Relaxed structures: SrCaBi4O8

In SrCaBi4O8, every Bi atom was replaced by P, As or Sb. Each began in the structure of SrCaBi4O8, and the atoms and the lattice relaxed within its symmetry.

SrCaP4O8 (Cm), unstable to distortion according to a learned potential, relaxed in rev-vdW-DF2 (VASP):
{"group": "Cm", "cell": {"a": 16.824, "b": 4.11, "c": 6.359, "beta": 93.83}, "sites": [["Ca", "2a", 0.2604, 0, 0.2468], ["O", "2a", 0.0998, 0.5, 0.0305], ["O", "2a", 0.1073, 0, 0.2262], ["O", "2a", 0.1839, 0, 0.9003], ["O", "2a", 0.1895, 0.5, 0.3765], ["O", "2a", 0.3157, 0, 0.5955], ["O", "2a", 0.3174, 0.5, 0.1209], ["O", "2a", 0.3926, 0, 0.968], ["O", "2a", 0.3929, 0.5, 0.7802], ["P", "2a", 0.0942, 0, 0.9658], ["P", "2a", 0.0986, 0.5, 0.2916], ["P", "2a", 0.4032, 0, 0.7081], ["P", "2a", 0.4051, 0.5, 0.0419], ["Sr", "2a", 0.2396, 0.5, 0.7477]]}

SrCaAs4O8 (Cm), unstable to distortion according to a learned potential, relaxed in rev-vdW-DF2 (VASP):
{"group": "Cm", "cell": {"a": 18.126, "b": 4.105, "c": 6.184, "beta": 99.81}, "sites": [["As", "2a", 0.0907, 0.5, 0.2547], ["As", "2a", 0.0928, 0, 0.872], ["As", "2a", 0.4069, 0.5, 0.1344], ["As", "2a", 0.4104, 0, 0.7445], ["Ca", "2a", 0.2495, 0, 0.2498], ["O", "2a", 0.0923, 0.5, 0.9543], ["O", "2a", 0.0978, 0, 0.1754], ["O", "2a", 0.187, 0.5, 0.3656], ["O", "2a", 0.1902, 0, 0.8716], ["O", "2a", 0.311, 0.5, 0.1535], ["O", "2a", 0.3165, 0, 0.6065], ["O", "2a", 0.4004, 0, 0.0413], ["O", "2a", 0.402, 0.5, 0.8283], ["Sr", "2a", 0.2526, 0.5, 0.7481]]}

SrCaSb4O8 (Cm), relaxed in rev-vdW-DF2 (VASP):
{"group": "Cm", "cell": {"a": 19.206, "b": 4.158, "c": 6.142, "beta": 97.76}, "sites": [["Ca", "2a", 0.2442, 0, 0.2512], ["O", "2a", 0.0882, 0.5, 0.9489], ["O", "2a", 0.0957, 0, 0.1812], ["O", "2a", 0.1866, 0.5, 0.3823], ["O", "2a", 0.1966, 0, 0.8739], ["O", "2a", 0.3042, 0.5, 0.1513], ["O", "2a", 0.316, 0, 0.5904], ["O", "2a", 0.4035, 0.5, 0.8208], ["O", "2a", 0.4052, 0, 0.0481], ["Sb", "2a", 0.0861, 0.5, 0.2842], ["Sb", "2a", 0.0945, 0, 0.8447], ["Sb", "2a", 0.4056, 0.5, 0.1608], ["Sb", "2a", 0.4149, 0, 0.716], ["Sr", "2a", 0.2587, 0.5, 0.7463]]}
